Relaxed structures: Fe2GaAl

In Fe2GaAl, a fraction x of the Al atoms was replaced by V. Every composition used one cell of 12 atoms with 3 of these sites, and the atoms and the lattice relaxed.

Fe2GaAl (I4/mmm), spin-polarized, relaxed in PBEsol:
{"group": "I4/mmm", "cell": {"a": 4.028, "c": 5.692}, "sites": [["Al", "2b", 0, 0, 0.5], ["Fe", "4d", 0, 0.5, 0.25], ["Ga", "2a", 0, 0, 0]]}

Fe6Ga3Al2V (Immm), spin-polarized, relaxed in r2SCAN (doubtful):
{"group": "Immm", "cell": {"a": 4.323, "b": 5.414, "c": 12.984}, "sites": [["Al", "4j", 0, 0.5, 0.3283], ["Fe", "4h", 0, 0.2638, 0.5], ["Fe", "8l", 0, 0.2399, 0.1664], ["Ga", "2a", 0, 0, 0], ["Ga", "4i", 0, 0, 0.3392], ["V", "2d", 0, 0.5, 0]]}

Fe6Ga3AlV2 (Immm), spin-polarized, relaxed in r2SCAN (doubtful):
{"group": "Immm", "cell": {"a": 4.098, "b": 5.819, "c": 12.183}, "sites": [["Al", "2a", 0, 0, 0], ["Fe", "4h", 0, 0.2504, 0.5], ["Fe", "8l", 0, 0.2484, 0.1679], ["Ga", "2d", 0, 0.5, 0], ["Ga", "4j", 0, 0.5, 0.3311], ["V", "4i", 0, 0, 0.3318]]}

Fe2GaV (Fm-3m), relaxed in HISS:
{"group": "Fm-3m", "cell": {"a": 5.615}, "sites": [["Fe", "8c", 0.25, 0.25, 0.25], ["Ga", "4a", 0, 0, 0], ["V", "4b", 0, 0, 0.5]]}
